Relaxed structures: Sr3Ti2SnO9

In Sr3Ti2SnO9, every Sn atom was replaced by Ge, Zr or Hf. Each began in the structure of Sr3Ti2SnO9, and the atoms and the lattice relaxed within its symmetry.

Sr3Ti2SnO9 (P-3m1), relaxed in HSE06:
{"group": "P-3m1", "cell": {"a": 5.581, "c": 6.845}, "sites": [["O", "3e", 0, 0.5, 0], ["O", "6i", 0.1703, 0.3405, 0.327], ["Sn", "1b", 0, 0, 0.5], ["Sr", "1a", 0, 0, 0], ["Sr", "2d", "1/3", "2/3", 0.6725], ["Ti", "2d", "1/3", "2/3", 0.1634]]}

Sr3Ti2SnO9 (P-3m1), relaxed in r2SCAN+D3(BJ)-ATM:
{"group": "P-3m1", "cell": {"a": 5.584, "c": 6.847}, "sites": [["O", "3e", 0, 0.5, 0], ["O", "6i", 0.1701, 0.3402, 0.3273], ["Sn", "1b", 0, 0, 0.5], ["Sr", "1a", 0, 0, 0], ["Sr", "2d", "1/3", "2/3", 0.6717], ["Ti", "2d", "1/3", "2/3", 0.1632]]}

Sr3Ti2GeO9 (P-3m1), relaxed in PBEsol:
{"group": "P-3m1", "cell": {"a": 5.458, "c": 6.685}, "sites": [["Ge", "1b", 0, 0, 0.5], ["O", "3e", 0, 0.5, 0], ["O", "6i", 0.164, 0.3281, 0.3364], ["Sr", "1a", 0, 0, 0], ["Sr", "2d", "1/3", "2/3", 0.6672], ["Ti", "2d", "1/3", "2/3", 0.1703]]}

Sr3Ti2GeO9 (P-3m1), relaxed in r2SCAN:
{"group": "P-3m1", "cell": {"a": 5.473, "c": 6.704}, "sites": [["Ge", "1b", 0, 0, 0.5], ["O", "3e", 0, 0.5, 0], ["O", "6i", 0.1636, 0.3272, 0.337], ["Sr", "1a", 0, 0, 0], ["Sr", "2d", "1/3", "2/3", 0.6668], ["Ti", "2d", "1/3", "2/3", 0.1706]]}

Sr3Ti2ZrO9 (P-3m1), relaxed in HSE06:
{"group": "P-3m1", "cell": {"a": 5.614, "c": 6.9}, "sites": [["O", "3e", 0, 0.5, 0], ["O", "6i", 0.1716, 0.3432, 0.3248], ["Sr", "1a", 0, 0, 0], ["Sr", "2d", "1/3", "2/3", 0.6772], ["Ti", "2d", "1/3", "2/3", 0.1621], ["Zr", "1b", 0, 0, 0.5]]}

Sr3Ti2HfO9 (P-3m1), relaxed in HSE06:
{"group": "P-3m1", "cell": {"a": 5.607, "c": 6.888}, "sites": [["Hf", "1b", 0, 0, 0.5], ["O", "3e", 0, 0.5, 0], ["O", "6i", 0.1712, 0.3425, 0.3255], ["Sr", "1a", 0, 0, 0], ["Sr", "2d", "1/3", "2/3", 0.6769], ["Ti", "2d", "1/3", "2/3", 0.1626]]}

Sr3Ti2HfO9 (P-3m1), relaxed in r2SCAN+D3(BJ)-ATM:
{"group": "P-3m1", "cell": {"a": 5.608, "c": 6.884}, "sites": [["Hf", "1b", 0, 0, 0.5], ["O", "3e", 0, 0.5, 0], ["O", "6i", 0.171, 0.342, 0.3261], ["Sr", "1a", 0, 0, 0], ["Sr", "2d", "1/3", "2/3", 0.6751], ["Ti", "2d", "1/3", "2/3", 0.1623]]}

Sr3Ti2GeO9 (P-3m1), held on the lattice of Sr3Ti2SnO9, relaxed in HSE06:
{"group": "P-3m1", "cell": {"a": 5.581, "c": 6.845}, "sites": [["Ge", "1b", 0, 0, 0.5], ["O", "3e", 0, 0.5, 0], ["O", "6i", 0.1641, 0.3282, 0.3364], ["Sr", "1a", 0, 0, 0], ["Sr", "2d", "1/3", "2/3", 0.6647], ["Ti", "2d", "1/3", "2/3", 0.169]]}

Sr3Ti2GeO9 (P-3m1), held on the lattice of Sr3Ti2SnO9, relaxed in PBEsol:
{"group": "P-3m1", "cell": {"a": 5.579, "c": 6.845}, "sites": [["Ge", "1b", 0, 0, 0.5], ["O", "3e", 0, 0.5, 0], ["O", "6i", 0.1642, 0.3285, 0.3362], ["Sr", "1a", 0, 0, 0], ["Sr", "2d", "1/3", "2/3", 0.6655], ["Ti", "2d", "1/3", "2/3", 0.1692]]}

Sr3Ti2GeO9 (P-3m1), held on the lattice of Sr3Ti2SnO9, relaxed in r2SCAN:
{"group": "P-3m1", "cell": {"a": 5.596, "c": 6.863}, "sites": [["Ge", "1b", 0, 0, 0.5], ["O", "3e", 0, 0.5, 0], ["O", "6i", 0.1638, 0.3275, 0.3368], ["Sr", "1a", 0, 0, 0], ["Sr", "2d", "1/3", "2/3", 0.6651], ["Ti", "2d", "1/3", "2/3", 0.1695]]}
